Pt4Pd6LiZn (I4/mmm)

This crystal was modelled from Pt2Pd3Cu (P4/mmm) by replacing 50% of the Cu by Li in an ordered pattern, then replacing Cu by Zn.

Structure relaxed by r2SCAN in our DFT code. Relaxed separately: PBEsol (our DFT code), the machine-learned potential MACE-MPA-0 and BEEF-vdW (VASP).

Computing times, on virtual CPUs of a shared AMD EPYC server
Method | k-points | One run
r2SCAN (our DFT code) | 7×7×7 | 87 s on 1 CPU
PBEsol (our DFT code) | 7×7×7 | 52 s on 1 CPU
BEEF-vdW (VASP) | 7×7×7 | not given
r2SCAN+rVV10 (our DFT code) | 7×7×7 | 56 s on 1 CPU
MACE-MPA-0 | n/a | under 1 s on 1 CPU
One run is the wall time to compute the 12-atom cell from scratch, at fixed geometry with those k-points, plus any analysis of its bands, orbitals and charges, which differs between methods.

BEEF-vdW is a GGA with nonlocal correlation for dispersion forces, fitted with surface chemistry in mind. The density of states is a broadened average over interpolated bands, and can be 20% or more from the value at the Fermi level itself.

data_Pt4Pd6LiZn
_symmetry_space_group_name_H-M 'I4/mmm'
_symmetry_Int_Tables_number 139
_cell_length_a 3.927
_cell_length_b 3.927
_cell_length_c 22.562
_cell_angle_alpha 90
_cell_angle_beta 90
_cell_angle_gamma 90
loop_
_atom_site_label
_atom_site_fract_x
_atom_site_fract_y
_atom_site_fract_z
Li1 0 0 0.5
Zn1 0 0 0
Pd1 0 0.5 0.25
Pd2 0 0.5 0.0751
Pt1 0 0 0.336
Pt2 0 0 0.1638

Property | r2SCAN | PBEsol | MACE-MPA-0 | BEEF-vdW
Formation energy (eV/atom) | −0.212 | −0.197 | −0.209 | −0.201
Volume per atom (Å³) | 14.49 | 14.22 | 14.93 | 15.24
Bulk modulus (GPa) | n/a | 196 | 164 | n/a
Density of states within 0.4 eV of E_F (states/eV per atom) | 1.08 | 1.12 | n/a | 1.22
Shear modulus (GPa) | n/a | 64 | 59 | n/a
Debye temperature from elasticity (K) | n/a | 290 | 280 | n/a
Highest phonon at Γ (cm⁻¹) | 403 | 417 | 393 | n/a

It has no band gap in r2SCAN, and the states at the Fermi level are mainly Pd d and Pt d.

At 0 K, r2SCAN finds no imaginary vibration at the zone centre.